Crystal record: ZnSnCd2O4 (I4mm)

This crystal was derived from MgSnGe2O4 (Cm; itself made from SnO by substitution) by replacing Mg by Zn, then replacing Ge by Cd.

We optimised the atoms and lattice with plane-wave rev-vdW-DF2 in VASP, keeping the symmetry.

Computing times, on virtual CPUs of a shared server
Method | k-points | One run
rev-vdW-DF2 (VASP) | 10×10×10 | 2.3 min on 16 CPUs
r2SCAN (VASP) | 10×10×10 | 5.7 min on 6 CPUs
One run is the wall time to compute the 8-atom cell from scratch, at fixed geometry with those k-points, plus any analysis of its bands, orbitals and charges, which differs between methods.

An atom moved by 0.9 Å as the cell relaxed, so its bonds may not be those that it was built with. The cell's proportions changed by 32% as it relaxed. A machine-learned potential finds that this structure, once disturbed, distorts and gains at least 181 meV per atom.

Property | rev-vdW-DF2
Formation energy (eV/atom) | −1.028
Volume per atom (Å³) | 15.48

It has no band gap in rev-vdW-DF2.

The crystal is tetragonal (I4mm). Its primitive cell in JSON:
{"lattice_angstrom": [[2.8773, -2.906, 0.4068], [2.8773, 2.906, 0.4068], [1.8507, 0.0, 7.6679]], "species": ["O", "O", "O", "O", "Zn", "Cd", "Cd", "Sn"], "fractional": [[0.8786, 0.3786, 0.2427], [0.0953, 0.5953, 0.8094], [0.5953, 0.0953, 0.8094], [0.3786, 0.8786, 0.2427], [0.6384, 0.6384, 0.7233], [0.451, 0.451, 0.0979], [0.14, 0.14, 0.72], [0.8227, 0.8227, 0.3546]]}